Relaxed structures: H2P2ZrO6

Sheets with different numbers of (0001) layers were taken from layered H2P2ZrO6, stacked as in the bulk. Each sheet stands free in vacuum, and its atoms and in-plane lattice relaxed.

H2P2ZrO6 (P-3), relaxed in r2SCAN+D3(BJ) (our DFT code) (doubtful):
{"group": "P-3", "cell": {"a": 5.428, "c": 5.357}, "sites": [["H", "2d", "1/3", "2/3", 0.4363], ["O", "6g", 0.1443, 0.3597, 0.7793], ["P", "2d", "1/3", "2/3", 0.6961], ["Zr", "1a", 0, 0, 0]]}

H2P2ZrO6 (P-3), relaxed in rVV10 (our DFT code):
{"group": "P-3", "cell": {"a": 5.441, "c": 5.445}, "sites": [["H", "2d", "1/3", "2/3", 0.4394], ["O", "6g", 0.1276, 0.3593, 0.78], ["P", "2d", "1/3", "2/3", 0.6969], ["Zr", "1a", 0, 0, 0]]}

A sheet of H2P2ZrO6 (P-3), 1 layer, relaxed in r2SCAN+D3(BJ) (our DFT code):
11
Lattice="5.357 0 0 -2.6785 4.6393 0 0 0 19.1044" pbc="T T F"
H 0 3.093 6.521
P 0 3.093 7.917
O 0.302 1.667 8.354
O -1.386 3.544 8.354
O 1.084 4.068 8.354
Zr 0 0 9.552
O 1.595 0.572 10.75
O 4.064 1.095 10.75
O 2.376 2.972 10.75
P 2.679 1.546 11.188
H 2.679 1.546 12.583

A sheet of H2P2ZrO6 (P-3), 1 layer, relaxed in rVV10 (our DFT code):
11
Lattice="5.4169 0 0 -2.7084 4.6911 0 0 0 19.1044" pbc="T T F"
H 0 3.127 6.493
P 0 3.127 7.897
O 0.29 1.68 8.339
O -1.398 3.6 8.339
O 1.108 4.102 8.339
Zr 0 0 9.552
O 1.6 0.589 10.766
O 4.107 1.092 10.766
O 2.418 3.011 10.766
P 2.708 1.564 11.207
H 2.708 1.564 12.612

A sheet of H2P2ZrO6 (P-3), 1 layer, relaxed in HSE06+D3 (VASP):
11
Lattice="5.4114 0 0 -2.7057 4.6864 0 0 0 19.1044" pbc="T T F"
H 0 3.124 6.525
P 0 3.124 7.919
O 0.139 1.681 8.356
O -1.319 3.726 8.356
O 1.181 3.966 8.356
Zr 0 0 9.552
O 1.525 0.72 10.748
O 4.025 0.96 10.748
O 2.567 3.006 10.748
P 2.706 1.562 11.185
H 2.706 1.562 12.579

A sheet of H2P2ZrO6 (P-3), 2 layers, relaxed in r2SCAN+D3(BJ) (our DFT code) (doubtful):
22
Lattice="5.3897 0 0 -2.6949 4.6676 0 0 0 24.5462" pbc="T T F"
H 0 3.112 6.51
P 0 3.112 7.906
O 0.259 1.678 8.343
O -1.371 3.604 8.343
O 1.112 4.053 8.343
Zr 0 0 9.537
O 1.58 0.619 10.725
O 4.064 1.059 10.725
O 2.441 2.99 10.725
P 2.695 1.556 11.172
H 0 3.112 11.983
H 2.695 1.556 12.563
P 0 3.112 13.375
O 0.254 1.678 13.821
O -1.369 3.609 13.821
O 1.115 4.049 13.821
Zr 0 0 15.009
O 1.583 0.615 16.203
O 4.066 1.063 16.203
O 2.436 2.99 16.203
P 2.695 1.556 16.64
H 2.695 1.556 18.036

A sheet of H2P2ZrO6 (P-3), 2 layers, relaxed in rVV10 (our DFT code):
22
Lattice="5.4286 0 0 -2.7143 4.7013 0 0 0 24.5462" pbc="T T F"
H 0 3.134 6.476
P 0 3.134 7.881
O 0.285 1.686 8.322
O -1.397 3.612 8.322
O 1.112 4.105 8.322
Zr 0 0 9.531
O 1.607 0.592 10.733
O 4.113 1.096 10.733
O 2.423 3.014 10.733
P 2.714 1.567 11.185
H 0 3.134 11.959
H 2.714 1.567 12.587
P 0 3.134 13.361
O 0.291 1.687 13.813
O -1.399 3.606 13.813
O 1.108 4.11 13.813
Zr 0 0 15.015
O 1.602 0.596 16.224
O 4.111 1.09 16.224
O 2.429 3.015 16.224
P 2.714 1.567 16.665
H 2.714 1.567 18.07

A sheet of H2P2ZrO6 (P-3), 2 layers, relaxed in HSE06+D3 (VASP):
22
Lattice="5.4231 0 0 -2.7116 4.6965 0 0 0 24.5462" pbc="T T F"
H 0 3.131 6.414
P 0 3.131 7.807
O 0.102 1.685 8.245
O -1.303 3.766 8.245
O 1.201 3.942 8.245
Zr 0 0 9.439
O 1.511 0.753 10.627
O 4.015 0.932 10.627
O 2.608 3.011 10.627
P 2.712 1.566 11.07
H 0 3.131 12.085
H 2.712 1.566 12.461
P 0 3.131 13.477
O 0.103 1.686 13.919
O -1.303 3.764 13.919
O 1.2 3.943 13.919
Zr 0 0 15.107
O 1.51 0.754 16.302
O 4.015 0.931 16.302
O 2.61 3.011 16.302
P 2.712 1.566 16.739
H 2.712 1.566 18.132
